Orthorhombic TiFe2B4 from first principles

TiFe2B4 was built from TiCo2B4 (Immm) by replacing Co by Ir, then replacing Ir by Fe.

GPAW relaxed the cell in PBEsol, with GPAW's PBE PAW data sets, plane waves to 600 eV, Gaussian smearing of 0.1 eV. That geometry also served for r2SCAN (VASP) and SCAN+rVV10 (VASP). A copy was also relaxed with the machine-learned potential MACE-MPA-0.

Computing times, on virtual CPUs of a shared Intel Xeon server
Method | k-points | One run
PBEsol (GPAW) | 11×11×11 | 7.1 min on 8 CPUs
r2SCAN (VASP) | 11×11×11 | not given
SCAN+rVV10 (VASP) | 11×11×11 | not given
MACE-MPA-0 | n/a | under 1 s on 1 CPU
One run is the wall time to compute the 7-atom cell from scratch, at fixed geometry with those k-points, plus any analysis of its bands, orbitals and charges, which differs between methods.

In a related crystal, the density of states at E_F still moved on a denser k-mesh. SCAN+rVV10 is the meta-GGA SCAN with nonlocal correlation for dispersion forces. The density of states is a broadened average over interpolated bands, and can be 20% or more from the value at the Fermi level itself. Bulk TiFe2B4 was computed with parallel spins. At its relaxed geometry under PBEsol, one antiparallel start ends about 50 meV per magnetic atom higher, and no other order was tried.

data_TiFe2B4
_symmetry_space_group_name_H-M 'Immm'
_symmetry_Int_Tables_number 71
_cell_length_a 2.965
_cell_length_b 3.05
_cell_length_c 12.532
_cell_angle_alpha 90
_cell_angle_beta 90
_cell_angle_gamma 90
loop_
_atom_site_label
_atom_site_fract_x
_atom_site_fract_y
_atom_site_fract_z
B1 0 0 0.4295
B2 0 0.5 0.1468
Ti1 0 0 0
Fe1 0.5 0 0.1867

At 0 K, MACE-MPA-0 finds no imaginary vibration in a supercell of 28 atoms.

Formation energy (eV/atom): PBEsol gives −0.681, MACE-MPA-0 gives −0.639
Spin moment per atom (μB): PBEsol gives 0.39, r2SCAN gives 0.51, SCAN+rVV10 gives 0.51
Volume per atom (Å³): PBEsol gives 8.09, MACE-MPA-0 gives 8.12
Bulk modulus (GPa): MACE-MPA-0 gives 260
Density of states at E_F (states/eV per atom): PBEsol gives 0.66, r2SCAN gives 0.50, SCAN+rVV10 gives 0.50

It has no band gap in PBEsol, and the states at the Fermi level are mainly Fe d.